Relaxed structures: MgB2

The outermost plane of Mg on both faces of a (10-11) film of MgB2 was replaced by Al, Sc or Au. The film has 15 atoms in its cell. They relaxed, at the in-plane lattice that an earlier step gave it.

A (10-11) film of MgB2, about 11 Å thick, relaxed in PBEsol:
15
Lattice="3.0605 0 0 -1.5303 4.3964 0 0 0 22.1619" pbc="T T F"
B 0 3.752 6.654
Mg 1.53 1.742 6.841
B 1.53 4.168 6.991
B 0 0.811 8.614
Mg 0 3.223 9.03
B 1.53 1.268 9.274
B 1.53 2.344 10.735
Mg 0 0.405 11.081
B 0 2.862 11.426
B 0 3.939 12.888
Mg 1.53 1.984 13.132
B 1.53 4.395 13.548
B 0 1.038 15.171
Mg 0 3.464 15.321
B 1.53 1.455 15.508

A (10-11) film of MgB2, about 11 Å thick, with Al for the outermost Mg, relaxed in PBEsol:
15
Lattice="3.0605 0 0 -1.5303 4.3964 0 0 0 21.8541" pbc="T T F"
B 0 3.485 6.552
Al 1.53 1.634 6.837
B 1.53 4.062 6.962
B 0 0.784 8.435
Mg 0 3.219 8.905
B 1.53 1.287 9.109
B 1.53 2.355 10.578
Mg 0 0.405 10.927
B 0 2.851 11.276
B 0 3.919 12.745
Mg 1.53 1.987 12.949
B 0 0.026 13.419
B 0 1.144 14.893
Al 0 3.572 15.017
B 1.53 1.721 15.302

A (10-11) film of MgB2, about 11 Å thick, with Sc for the outermost Mg, relaxed in PBEsol:
15
Lattice="3.0605 0 0 -1.5303 4.3964 0 0 0 21.8541" pbc="T T F"
B 0 3.523 6.549
Sc 1.53 1.627 6.662
B 1.53 4.089 6.928
B 0 0.843 8.421
Mg 0 3.227 8.865
B 1.53 1.287 9.138
B 1.53 2.337 10.579
Mg 0 0.405 10.927
B 0 2.869 11.275
B 0 3.919 12.716
Mg 1.53 1.979 12.989
B 1.53 4.363 13.434
B 0 1.118 14.926
Sc 0 3.579 15.192
B 1.53 1.683 15.305

A (10-11) film of MgB2, about 11 Å thick, with Au for the outermost Mg, relaxed in PBEsol:
15
Lattice="3.0605 0 0 -1.5303 4.3964 0 0 0 21.8541" pbc="T T F"
Au 1.53 1.951 6.392
B 0 4.011 6.453
B 1.53 4.266 6.862
B 0 0.768 8.497
Mg 0 3.174 8.81
B 1.53 1.243 9.148
B 1.53 2.339 10.578
Mg 0 0.405 10.927
B 0 2.867 11.276
B 0 3.963 12.706
Mg 1.53 2.032 13.045
B 0 0.042 13.358
B 0 0.94 14.992
B 1.53 1.195 15.402
Au 0 3.255 15.462
